Monoclinic Cd2Zn4S3Te3 from first principles

The starting structure is that of ZnTe (F-43m), with 1/2 of the Te replaced by S and 1/3 of the Zn replaced by Cd in one ordered arrangement.

r2SCAN: meta-GGA DFT (our DFT code), gave the structure
HSE06@PBE: hybrid DFT (GPAW), at the r2SCAN geometry
PBE: plane-wave DFT (our DFT code), relaxed for itself

Computing times, on virtual CPUs of a shared Intel Xeon (Granite Rapids) server
Method | k-points | One run
r2SCAN (our DFT code) | 6×6×2 | 2.7 min on 2 CPUs
r2SCAN (VASP) | 6×6×2 | not given
PBE (our DFT code) | 6×6×2 | 2.2 min on 2 CPUs
r2SCAN+D3(BJ)-ATM (our DFT code) | 6×6×2 | 2.6 min on 1 CPU
HSE06@PBE (GPAW) | 4×4×1 | not given
One run is the wall time to compute the 12-atom cell from scratch, at fixed geometry with those k-points, plus any analysis of its bands, orbitals and charges, which differs between methods.

Spin-orbit coupling is left out of the properties listed below, though the crystal holds Te. The formation energy's elemental references include the S8 molecule.

The crystal is monoclinic (Cm). Its primitive cell in POSCAR format:
Cd2Zn4S3Te3
1.0
-2.0912 -6.9245 -0.001
2.0912 -6.9245 -0.001
0 5.0798 10.666
S Zn Cd Te
3 4 2 3
Direct
0.8327 0.8327 0.29
0.1591 0.1591 0.9767
0.1688 0.1688 0.4327
0.0188 0.0188 0.7691
0.3217 0.3217 0.3942
0.9957 0.9957 0.2666
0.6762 0.6762 0.0923
0.318 0.318 0.9264
0.6679 0.6679 0.5529
0.4965 0.4965 0.6196
0.507 0.507 0.1428
0.8375 0.8375 0.7867

At 0 K, the machine-learned potential MACE-MPA-0 finds no imaginary vibration in a supercell of 48 atoms.

Property | Method and value
Band gap (eV) | r2SCAN gives 1.01, HSE06@PBE gives 1.30, PBE gives 0.47
Formation energy (eV/atom) | r2SCAN gives −0.678, PBE gives −0.546
Volume per atom (Å³) | r2SCAN gives 25.74, PBE gives 26.52
Harmonic-mean electron mass (m_e) | r2SCAN gives 0.142, PBE gives 0.095

In r2SCAN the gap is direct; the valence edge is mainly Te p.